Relaxed structures: CrIr3

In CrIr3, a fraction x of the Ir atoms was replaced by Au. Every composition used one cell of 8 atoms with 6 of these sites, and the atoms and the lattice relaxed.

Cr2Ir5Au (I4/mmm), spin-polarized, relaxed in PBEsol:
{"group": "I4/mmm", "cell": {"a": 5.408, "c": 7.576}, "sites": [["Au", "2a", 0, 0, 0], ["Cr", "4c", 0, 0.5, 0], ["Ir", "2b", 0, 0, 0.5], ["Ir", "8f", 0.25, 0.25, 0.25]]}

CrIrAu2 (P4/mmm), spin-polarized, relaxed in r2SCAN:
{"group": "P4/mmm", "cell": {"a": 3.963, "c": 4.001}, "sites": [["Au", "2e", 0, 0.5, 0.5], ["Cr", "1a", 0, 0, 0], ["Ir", "1c", 0.5, 0.5, 0]]}

CrIrAu2 (P4/mmm), spin-polarized, relaxed in PBEsol:
{"group": "P4/mmm", "cell": {"a": 3.898, "c": 4.01}, "sites": [["Au", "2e", 0, 0.5, 0.5], ["Cr", "1a", 0, 0, 0], ["Ir", "1c", 0.5, 0.5, 0]]}

CrIrAu2 (P4/mmm), spin-polarized, relaxed in HSE06:
{"group": "P4/mmm", "cell": {"a": 3.993, "c": 3.965}, "sites": [["Au", "2e", 0, 0.5, 0.5], ["Cr", "1a", 0, 0, 0], ["Ir", "1c", 0.5, 0.5, 0]]}

Cr2IrAu5 (I4/mmm), spin-polarized, relaxed in PBEsol:
{"group": "I4/mmm", "cell": {"a": 5.63, "c": 7.989}, "sites": [["Au", "2a", 0, 0, 0], ["Au", "8f", 0.25, 0.25, 0.25], ["Cr", "4c", 0, 0.5, 0], ["Ir", "2b", 0, 0, 0.5]]}
